Relaxed structures: SrCaSeTe

In SrCaSeTe, every Ca atom was replaced by Mg or Ba. Each began in the structure of SrCaSeTe, and the atoms and the lattice relaxed within its symmetry.

SrCaSeTe (R3m), relaxed in PBEsol (Quantum ESPRESSO):
{"group": "R3m", "cell": {"a": 4.406, "c": 21.686}, "sites": [["Ca", "3a", 0, 0, 0.5105], ["Se", "3a", 0, 0, 0.2513], ["Sr", "3a", 0, 0, 0.9999], ["Te", "3a", 0, 0, 0.7599]]}

SrMgSeTe (R3m), relaxed in r2SCAN (VASP):
{"group": "R3m", "cell": {"a": 4.314, "c": 21.224}, "sites": [["Mg", "3a", 0, 0, 0.4909], ["Se", "3a", 0, 0, 0.7539], ["Sr", "3a", 0, 0, 0.001], ["Te", "3a", 0, 0, 0.2326]]}

SrMgSeTe (R3m), relaxed in PBEsol (Quantum ESPRESSO):
{"group": "R3m", "cell": {"a": 4.274, "c": 20.959}, "sites": [["Mg", "3a", 0, 0, 0.4905], ["Se", "3a", 0, 0, 0.7538], ["Sr", "3a", 0, 0, 0.001], ["Te", "3a", 0, 0, 0.233]]}
